Relaxed structures: Pd5Te

In Pd5Te, a fraction x of the Pd atoms was replaced by Pt. Every composition used one cell of 6 atoms with 5 of these sites, and the atoms and the lattice relaxed.

Pd5Te (C2/m), relaxed in vdW-DF3-opt2 (Quantum ESPRESSO):
{"group": "C2/m", "cell": {"a": 8.852, "b": 4.096, "c": 5.626, "beta": 108.83}, "sites": [["Pd", "2a", 0, 0, 0], ["Pd", "4i", 0.1678, 0.5, 0.3282], ["Pd", "4i", 0.1689, 0.5, 0.8376], ["Te", "2c", 0, 0, 0.5]]}

Pd2Pt3Te (C2/m), relaxed in vdW-DF3-opt2 (Quantum ESPRESSO):
{"group": "C2/m", "cell": {"a": 8.395, "b": 4.78, "c": 5.642, "beta": 119.1}, "sites": [["Pd", "4i", 0.1657, 0.5, 0.5087], ["Pt", "2a", 0, 0, 0], ["Pt", "4i", 0.1682, 0.5, 0.0116], ["Te", "2c", 0, 0, 0.5]]}

Pd2Pt3Te (C2/m), relaxed in r2SCAN (our DFT code):
{"group": "C2/m", "cell": {"a": 8.311, "b": 4.773, "c": 5.657, "beta": 118.7}, "sites": [["Pd", "4i", 0.1664, 0.5, 0.5114], ["Pt", "2a", 0, 0, 0], ["Pt", "4i", 0.1703, 0.5, 0.0162], ["Te", "2c", 0, 0, 0.5]]}

Pd2Pt3Te (C2/m), relaxed in HSE06 (our DFT code):
{"group": "C2/m", "cell": {"a": 8.414, "b": 4.714, "c": 5.647, "beta": 120.11}, "sites": [["Pd", "4i", 0.1621, 0.5, 0.5038], ["Pt", "2a", 0, 0, 0], ["Pt", "4i", 0.1725, 0.5, 0.0169], ["Te", "2c", 0, 0, 0.5]]}

Pt5Te (C2/m), unstable to distortion according to a learned potential, relaxed in vdW-DF3-opt2 (Quantum ESPRESSO):
{"group": "C2/m", "cell": {"a": 9.026, "b": 4.078, "c": 5.702, "beta": 108.96}, "sites": [["Pt", "2a", 0, 0, 0], ["Pt", "4i", 0.1643, 0.5, 0.3259], ["Pt", "4i", 0.1735, 0.5, 0.8402], ["Te", "2c", 0, 0, 0.5]]}

Pt5Te (C2/m), unstable to distortion according to a learned potential, relaxed in r2SCAN (our DFT code):
{"group": "C2/m", "cell": {"a": 9.053, "b": 4.093, "c": 5.659, "beta": 109.99}, "sites": [["Pt", "2a", 0, 0, 0], ["Pt", "4i", 0.166, 0.5, 0.3266], ["Pt", "4i", 0.1717, 0.5, 0.8373], ["Te", "2c", 0, 0, 0.5]]}
